Relaxed structures: InGa2AsSb2

Biaxial strain was applied to InGa2AsSb2 in the (0001) plane. Positive strain is tensile. Indices refer to the conventional cell of the ordered crystal (P3m1). The atoms and the rest of the lattice relaxed, so that the only stress is the imposed one.

InGa2AsSb2 (P3m1), -1.2% biaxial strain in the (0001) plane, relaxed in r2SCAN (our DFT code):
{"group": "P3m1", "cell": {"a": 4.281, "c": 10.735}, "sites": [["As", "1a", 0, 0, 0.2615], ["Ga", "1b", "1/3", "2/3", 0.661], ["Ga", "1c", "2/3", "1/3", 0.3285], ["In", "1a", 0, 0, 0.016], ["Sb", "1b", "1/3", "2/3", 0.9065], ["Sb", "1c", "2/3", "1/3", 0.5766]]}

InGa2AsSb2 (P3m1), -1.2% biaxial strain in the (0001) plane, relaxed in PBEsol (our DFT code):
{"group": "P3m1", "cell": {"a": 4.264, "c": 10.704}, "sites": [["As", "1a", 0, 0, 0.2618], ["Ga", "1b", "1/3", "2/3", 0.6609], ["Ga", "1c", "2/3", "1/3", 0.3281], ["In", "1a", 0, 0, 0.0166], ["Sb", "1b", "1/3", "2/3", 0.9064], ["Sb", "1c", "2/3", "1/3", 0.5762]]}

InGa2AsSb2 (P3m1), -1.2% biaxial strain in the (0001) plane, relaxed in LDA (CP2K):
{"group": "P3m1", "cell": {"a": 4.23, "c": 10.616}, "sites": [["As", "1a", 0, 0, 0.2618], ["Ga", "1b", "1/3", "2/3", 0.6608], ["Ga", "1c", "2/3", "1/3", 0.3284], ["In", "1a", 0, 0, 0.0161], ["Sb", "1b", "1/3", "2/3", 0.9065], ["Sb", "1c", "2/3", "1/3", 0.5764]]}

InGa2AsSb2 (P3m1), -2.4% biaxial strain in the (0001) plane, relaxed in r2SCAN (our DFT code):
{"group": "P3m1", "cell": {"a": 4.229, "c": 10.802}, "sites": [["As", "1a", 0, 0, 0.261], ["Ga", "1b", "1/3", "2/3", 0.6617], ["Ga", "1c", "2/3", "1/3", 0.3291], ["In", "1a", 0, 0, 0.0173], ["Sb", "1b", "1/3", "2/3", 0.9053], ["Sb", "1c", "2/3", "1/3", 0.5756]]}

InGa2AsSb2 (P3m1), -2.4% biaxial strain in the (0001) plane, relaxed in PBEsol (our DFT code):
{"group": "P3m1", "cell": {"a": 4.212, "c": 10.791}, "sites": [["As", "1a", 0, 0, 0.2614], ["Ga", "1b", "1/3", "2/3", 0.6616], ["Ga", "1c", "2/3", "1/3", 0.3288], ["In", "1a", 0, 0, 0.0184], ["Sb", "1b", "1/3", "2/3", 0.9049], ["Sb", "1c", "2/3", "1/3", 0.5749]]}

InGa2AsSb2 (P3m1), -2.4% biaxial strain in the (0001) plane, relaxed in LDA (CP2K):
{"group": "P3m1", "cell": {"a": 4.179, "c": 10.7}, "sites": [["As", "1a", 0, 0, 0.2613], ["Ga", "1b", "1/3", "2/3", 0.6614], ["Ga", "1c", "2/3", "1/3", 0.3292], ["In", "1a", 0, 0, 0.0179], ["Sb", "1b", "1/3", "2/3", 0.905], ["Sb", "1c", "2/3", "1/3", 0.5751]]}

InGa2AsSb2 (P3m1), -3.6% biaxial strain in the (0001) plane, relaxed in r2SCAN (our DFT code):
{"group": "P3m1", "cell": {"a": 4.177, "c": 10.873}, "sites": [["As", "1a", 0, 0, 0.2606], ["Ga", "1b", "1/3", "2/3", 0.6624], ["Ga", "1c", "2/3", "1/3", 0.3298], ["In", "1a", 0, 0, 0.0188], ["Sb", "1b", "1/3", "2/3", 0.904], ["Sb", "1c", "2/3", "1/3", 0.5745]]}

InGa2AsSb2 (P3m1), -3.6% biaxial strain in the (0001) plane, relaxed in PBEsol (our DFT code):
{"group": "P3m1", "cell": {"a": 4.16, "c": 10.888}, "sites": [["As", "1a", 0, 0, 0.261], ["Ga", "1b", "1/3", "2/3", 0.6622], ["Ga", "1c", "2/3", "1/3", 0.3296], ["In", "1a", 0, 0, 0.0205], ["Sb", "1b", "1/3", "2/3", 0.9033], ["Sb", "1c", "2/3", "1/3", 0.5734]]}

InGa2AsSb2 (P3m1), -3.6% biaxial strain in the (0001) plane, relaxed in LDA (CP2K):
{"group": "P3m1", "cell": {"a": 4.128, "c": 10.793}, "sites": [["As", "1a", 0, 0, 0.2609], ["Ga", "1b", "1/3", "2/3", 0.662], ["Ga", "1c", "2/3", "1/3", 0.33], ["In", "1a", 0, 0, 0.0199], ["Sb", "1b", "1/3", "2/3", 0.9034], ["Sb", "1c", "2/3", "1/3", 0.5737]]}

InGa2AsSb2 (P3m1), -3.6% biaxial strain in the (0001) plane, other dimensions held, relaxed in r2SCAN (our DFT code):
{"group": "P3m1", "cell": {"a": 4.177, "c": 10.67}, "sites": [["As", "1a", 0, 0, 0.2618], ["Ga", "1b", "1/3", "2/3", 0.6614], ["Ga", "1c", "2/3", "1/3", 0.3289], ["In", "1a", 0, 0, 0.0182], ["Sb", "1b", "1/3", "2/3", 0.9046], ["Sb", "1c", "2/3", "1/3", 0.5751]]}

InGa2AsSb2 (P3m1), -3.6% biaxial strain in the (0001) plane, other dimensions held, relaxed in PBEsol (our DFT code):
{"group": "P3m1", "cell": {"a": 4.16, "c": 10.628}, "sites": [["As", "1a", 0, 0, 0.2624], ["Ga", "1b", "1/3", "2/3", 0.6612], ["Ga", "1c", "2/3", "1/3", 0.3284], ["In", "1a", 0, 0, 0.0192], ["Sb", "1b", "1/3", "2/3", 0.9044], ["Sb", "1c", "2/3", "1/3", 0.5745]]}

InGa2AsSb2 (P3m1), -3.6% biaxial strain in the (0001) plane, other dimensions held, relaxed in LDA (CP2K):
{"group": "P3m1", "cell": {"a": 4.128, "c": 10.542}, "sites": [["As", "1a", 0, 0, 0.2623], ["Ga", "1b", "1/3", "2/3", 0.661], ["Ga", "1c", "2/3", "1/3", 0.3288], ["In", "1a", 0, 0, 0.0186], ["Sb", "1b", "1/3", "2/3", 0.9045], ["Sb", "1c", "2/3", "1/3", 0.5747]]}
